Orthorhombic Ta2NbRuN4 from first principles

This crystal was derived from Ta2NbVN4 (Pmm2; itself made from NbN by substitution) by replacing V by Ru.

The geometry is from r2SCAN (500 eV cutoff) under symmetry constraints. Values from the hybrid HSE06, PBEsol and the machine-learned potential PET-OMat-S follow a separate relaxation.

Computing times, on virtual CPUs of a shared AMD EPYC server
Method | k-points | One run
r2SCAN | 13×7×8 | 84 s on 1 CPU
PBEsol | 13×7×8 | 63 s on 1 CPU
r2SCAN+SOC | 13×7×8 | 2.5 min on 8 CPUs
HSE06 | 11×6×7 | 77 s on 4 CPUs
HSEsol | 11×6×7 | 75 s on 4 CPUs
PET-OMat-S | n/a | under 1 s on 1 CPU
One run is the wall time to compute the 8-atom cell from scratch, at fixed geometry with those k-points, plus any analysis of its bands, orbitals and charges, which differs between methods.

A machine-learned potential finds that this structure, once disturbed, distorts and gains at least 62 meV per atom. HSE06 tends to make a metal's bands too wide and its moments too large, so a GGA is often nearer to measurement. The density of states is a broadened average over interpolated bands, and can be 20% or more from the value at the Fermi level itself.

The crystal is orthorhombic (Pmm2). Its primitive cell in extended XYZ format, in Å:
8
Lattice="2.9518 0 0 0 5.7226 0 0 0 5.0651" pbc="T T T"
N 0 4.3 3.398
N 0 1.423 3.398
N 1.476 4.176 0.773
N 1.476 1.546 0.773
Ru 0 0 1.847
Nb 1.476 0 4.267
Ta 1.476 2.861 4.177
Ta 0 2.861 1.627

Property | r2SCAN | HSE06 | PBEsol | PET-OMat-S
Formation energy (eV/atom) | −0.803 | −0.732 | −0.824 | −0.700
Volume per atom (Å³) | 10.70 | 10.63 | 10.50 | 10.82
Density of states at E_F (states/eV per atom) | 0.41 | 0.22 | 0.39 | n/a
Highest phonon at Γ (cm⁻¹) | n/a | n/a | 630 | 635

It has no band gap in r2SCAN. It has none in HSE06 or HSEsol either.

At 0 K, PBEsol finds it unstable, with imaginary vibration at the zone centre (down to 215i cm⁻¹).